Relaxed structures: AlGa2PAs2

In AlGa2PAs2, every As atom was replaced by Sb or Bi. Each began in the structure of AlGa2PAs2, and the atoms and the lattice relaxed within its symmetry.

AlGa2PSb2 (I-4m2), relaxed in LDA (CP2K):
{"group": "I-4m2", "cell": {"a": 4.135, "c": 17.609}, "sites": [["Al", "2a", 0, 0, 0], ["Ga", "4e", 0, 0, 0.3217], ["P", "2d", 0, 0.5, 0.75], ["Sb", "4f", 0, 0.5, 0.0896]]}

AlGa2PBi2 (I-4m2), relaxed in LDA (CP2K):
{"group": "I-4m2", "cell": {"a": 4.211, "c": 18.021}, "sites": [["Al", "2a", 0, 0, 0], ["Bi", "4f", 0, 0.5, 0.0907], ["Ga", "4e", 0, 0, 0.3189], ["P", "2d", 0, 0.5, 0.75]]}

AlGa2PSb2 (I-4m2), held on the lattice of AlGa2PAs2, relaxed in r2SCAN (our DFT code):
{"group": "I-4m2", "cell": {"a": 3.959, "c": 16.799}, "sites": [["Al", "2a", 0, 0, 0], ["Ga", "4e", 0, 0, 0.3202], ["P", "2d", 0, 0.5, 0.75], ["Sb", "4f", 0, 0.5, 0.0903]]}

AlGa2PSb2 (I-4m2), held on the lattice of AlGa2PAs2, relaxed in PBEsol (our DFT code):
{"group": "I-4m2", "cell": {"a": 3.953, "c": 16.775}, "sites": [["Al", "2a", 0, 0, 0], ["Ga", "4e", 0, 0, 0.3199], ["P", "2d", 0, 0.5, 0.75], ["Sb", "4f", 0, 0.5, 0.0905]]}

AlGa2PSb2 (I-4m2), held on the lattice of AlGa2PAs2, relaxed in LDA (CP2K):
{"group": "I-4m2", "cell": {"a": 3.925, "c": 16.653}, "sites": [["Al", "2a", 0, 0, 0], ["Ga", "4e", 0, 0, 0.3204], ["P", "2d", 0, 0.5, 0.75], ["Sb", "4f", 0, 0.5, 0.0899]]}
